Relaxed structures: In3AlPAs3

Biaxial strain was applied to In3AlPAs3 in the (0001) plane. Positive strain is tensile. Indices refer to the conventional cell of the ordered crystal (R3m). The atoms and the rest of the lattice relaxed, so that the only stress is the imposed one.

In3AlPAs3 (R3m), -0.75% biaxial strain in the (0001) plane, relaxed in LDA (VASP):
{"group": "R3m", "cell": {"a": 4.131, "c": 40.974}, "sites": [["Al", "3a", 0, 0, 0.0621], ["As", "3a", 0, 0, 0.0027], ["As", "3a", 0, 0, 0.5005], ["As", "3a", 0, 0, 0.7466], ["In", "3a", 0, 0, 0.3126], ["In", "3a", 0, 0, 0.564], ["In", "3a", 0, 0, 0.8104], ["P", "3a", 0, 0, 0.2511]]}

In3AlPAs3 (R3m), +0.75% biaxial strain in the (0001) plane, relaxed in LDA (VASP):
{"group": "R3m", "cell": {"a": 4.194, "c": 40.604}, "sites": [["Al", "3a", 0, 0, 0.0623], ["As", "3a", 0, 0, 0.0023], ["As", "3a", 0, 0, 0.5001], ["As", "3a", 0, 0, 0.7463], ["In", "3a", 0, 0, 0.313], ["In", "3a", 0, 0, 0.5644], ["In", "3a", 0, 0, 0.8109], ["P", "3a", 0, 0, 0.2508]]}

In3AlPAs3 (R3m), +1.5% biaxial strain in the (0001) plane, relaxed in LDA (VASP):
{"group": "R3m", "cell": {"a": 4.225, "c": 40.425}, "sites": [["Al", "3a", 0, 0, 0.0624], ["As", "3a", 0, 0, 0.0021], ["As", "3a", 0, 0, 0.5], ["As", "3a", 0, 0, 0.7461], ["In", "3a", 0, 0, 0.3132], ["In", "3a", 0, 0, 0.5645], ["In", "3a", 0, 0, 0.8111], ["P", "3a", 0, 0, 0.2507]]}

In3AlPAs3 (R3m), +1.5% biaxial strain in the (0001) plane, other dimensions held, relaxed in LDA (VASP):
{"group": "R3m", "cell": {"a": 4.225, "c": 40.787}, "sites": [["Al", "3a", 0, 0, 0.0622], ["As", "3a", 0, 0, 0.0022], ["As", "3a", 0, 0, 0.5001], ["As", "3a", 0, 0, 0.7463], ["In", "3a", 0, 0, 0.313], ["In", "3a", 0, 0, 0.5644], ["In", "3a", 0, 0, 0.811], ["P", "3a", 0, 0, 0.2508]]}
